Hexagonal Ni8AgAu3 from first principles

This crystal was built from Ni8AgIn3 (P-6m2; itself made from Ni2In by substitution) by replacing In by Au.

The geometry is from PBEsol (VASP, 450 eV cutoff) under symmetry constraints. Single-point runs followed with r2SCAN (VASP). Values from the machine-learned potential PET-OMat-S follow a separate relaxation.

Computing times, on virtual CPUs of a shared Intel Xeon server
Method | k-points | One run
PBEsol (VASP) | 8×8×3 | 2.1 min on 4 CPUs
r2SCAN (VASP) | 8×8×3 | 6.6 min on 8 CPUs
HLE17 (VASP) | 8×8×3 | 8.1 min on 8 CPUs
PET-OMat-S | n/a | under 1 s on 1 CPU
One run is the wall time to compute the 12-atom cell from scratch, at fixed geometry with those k-points, plus any analysis of its bands, orbitals and charges, which differs between methods.

A machine-learned potential finds that this structure, once disturbed, distorts and gains at least 120 meV per atom. The density of states is a broadened average over interpolated bands, and can be 20% or more from the value at the Fermi level itself. Bulk Ni8AgAu3 was computed with parallel spins. At its relaxed geometry under PBEsol, one antiparallel start ends about 15 meV per magnetic atom higher, and no other order was tried.

The crystal is hexagonal (P-6m2). Its primitive cell in extended XYZ format, in Å:
12
Lattice="4.2184 0 0 -2.1092 3.6532 0 0 0 9.9954" pbc="T T T"
Ni 2.109 1.218 8.741
Ni 2.109 1.218 6.246
Ni 0 2.435 0
Ni 0 0 7.5
Ni 2.109 1.218 3.75
Ni 2.109 1.218 1.254
Ni 0 2.435 4.998
Ni 0 0 2.495
Ag 0 0 4.998
Au 0 2.435 7.481
Au 0 0 0
Au 0 2.435 2.515

Formation energy (eV/atom): PBEsol gives 0.256, PET-OMat-S gives 0.249
Spin moment per atom (μB): PBEsol gives 0.28, r2SCAN gives 0.43
Volume per atom (Å³): PBEsol gives 12.84, PET-OMat-S gives 13.42
Density of states within 0.4 eV of E_F (states/eV per atom): PBEsol gives 1.71, r2SCAN gives 1.17

It has no band gap in PBEsol, and the states at the Fermi level are mainly Ni d.

At 0 K, PET-OMat-S finds it unstable against strain. In PBEsol it is unstable against its elements.